Relaxed structures: SnGeSe2

In a sheet of SnGeSe2, every Se atom was replaced by O, S or Te. Each began in the structure of SnGeSe2, and the atoms and the in-plane lattice relaxed within its symmetry.

A sheet of SnGeO2, relaxed in rev-vdW-DF2 (VASP):
8
Lattice="3.1942 0 0 0 4.0595 0 0 0 19.6227" pbc="T T F"
Ge 0.799 2.787 5.704
O 2.396 1.729 6.284
O 0.799 3.615 7.478
Sn 2.396 0.791 8.208
Sn 0.799 3.158 11.415
O 2.396 0.334 12.144
O 0.799 2.22 13.339
Ge 2.396 1.162 13.919

A sheet of SnGeTe2, relaxed in rev-vdW-DF2 (VASP):
8
Lattice="4.364 0 0 0 4.6013 0 0 0 22.1432" pbc="T T F"
Te 3.273 2.289 6.547
Ge 1.091 4.157 6.669
Te 1.091 4.484 9.398
Sn 3.273 1.958 9.481
Sn 1.091 2.518 12.662
Te 3.273 4.593 12.745
Ge 3.273 0.319 15.474
Te 1.091 2.188 15.596

A sheet of SnGeS2, held on the lattice of SnGeSe2, relaxed in rev-vdW-DF2 (VASP):
8
Lattice="4.0558 0 0 0 4.443 0 0 0 21.6497" pbc="T T F"
Ge 1.014 3.839 6.784
S 3.042 2.275 6.931
S 1.014 4.341 9.147
Sn 3.042 1.668 9.464
Sn 1.014 2.655 12.186
S 3.042 4.425 12.503
S 1.014 2.047 14.719
Ge 3.042 0.483 14.865
